Relaxed structures: HfTaS2Se2

In HfTaS2Se2, a fraction x of the Ta atoms was replaced by V. Every composition used one cell of 12 atoms with 2 of these sites, and the atoms and the lattice relaxed.

HfTaS2Se2 (P2/m), relaxed in rVV10:
{"group": "P2/m", "cell": {"a": 6.106, "b": 3.578, "c": 6.227, "beta": 90.91}, "sites": [["Hf", "1a", 0, 0, 0], ["S", "2m", 0.2386, 0, 0.6646], ["Se", "2n", 0.2757, 0.5, 0.1789], ["Ta", "1f", 0, 0.5, 0.5]]}

HfTaS2Se2 (P2/m), relaxed in HSE06+D3(BJ):
{"group": "P2/m", "cell": {"a": 5.86, "b": 3.477, "c": 6.058, "beta": 90.61}, "sites": [["Hf", "1a", 0, 0, 0], ["S", "2m", 0.2483, 0, 0.6629], ["Se", "2n", 0.2832, 0.5, 0.1788], ["Ta", "1f", 0, 0.5, 0.5]]}

Hf2TaVS4Se4 (C2/m), spin-polarized, relaxed in rVV10:
{"group": "C2/m", "cell": {"a": 12.065, "b": 7.202, "c": 8.615, "beta": 133.52}, "sites": [["Hf", "4e", 0.25, 0.25, 0], ["S", "8j", 0.0353, 0.2502, 0.3381], ["Se", "4i", 0.2007, 0, 0.1789], ["Se", "4i", 0.2062, 0.5, 0.1828], ["Ta", "2d", 0, 0.5, 0.5], ["V", "2c", 0, 0, 0.5]]}

Hf2TaVS4Se4 (C2/m), spin-polarized, relaxed in HSE06+D3(BJ):
{"group": "C2/m", "cell": {"a": 11.593, "b": 7.099, "c": 8.396, "beta": 133.06}, "sites": [["Hf", "4e", 0.25, 0.25, 0], ["S", "8j", 0.0393, 0.2528, 0.3396], ["Se", "4i", 0.1982, 0, 0.1781], ["Se", "4i", 0.2032, 0.5, 0.1808], ["Ta", "2d", 0, 0.5, 0.5], ["V", "2c", 0, 0, 0.5]]}

HfVS2Se2 (P2/m), spin-polarized, relaxed in r2SCAN+D3(BJ):
{"group": "P2/m", "cell": {"a": 5.988, "b": 3.517, "c": 6.088, "beta": 91.1}, "sites": [["Hf", "1a", 0, 0, 0], ["S", "2m", 0.2267, 0, 0.6569], ["Se", "2n", 0.2719, 0.5, 0.1825], ["V", "1f", 0, 0.5, 0.5]]}

HfVS2Se2 (P2/m), spin-polarized, relaxed in rVV10:
{"group": "P2/m", "cell": {"a": 5.991, "b": 3.54, "c": 6.172, "beta": 90.97}, "sites": [["Hf", "1a", 0, 0, 0], ["S", "2m", 0.2296, 0, 0.6566], ["Se", "2n", 0.2775, 0.5, 0.1836], ["V", "1f", 0, 0.5, 0.5]]}

HfVS2Se2 (P2/m), spin-polarized, relaxed in HSE06+D3(BJ):
{"group": "P2/m", "cell": {"a": 5.699, "b": 3.553, "c": 5.985, "beta": 90.25}, "sites": [["Hf", "1a", 0, 0, 0], ["S", "2m", 0.2349, 0, 0.652], ["Se", "2n", 0.2813, 0.5, 0.1844], ["V", "1f", 0, 0.5, 0.5]]}
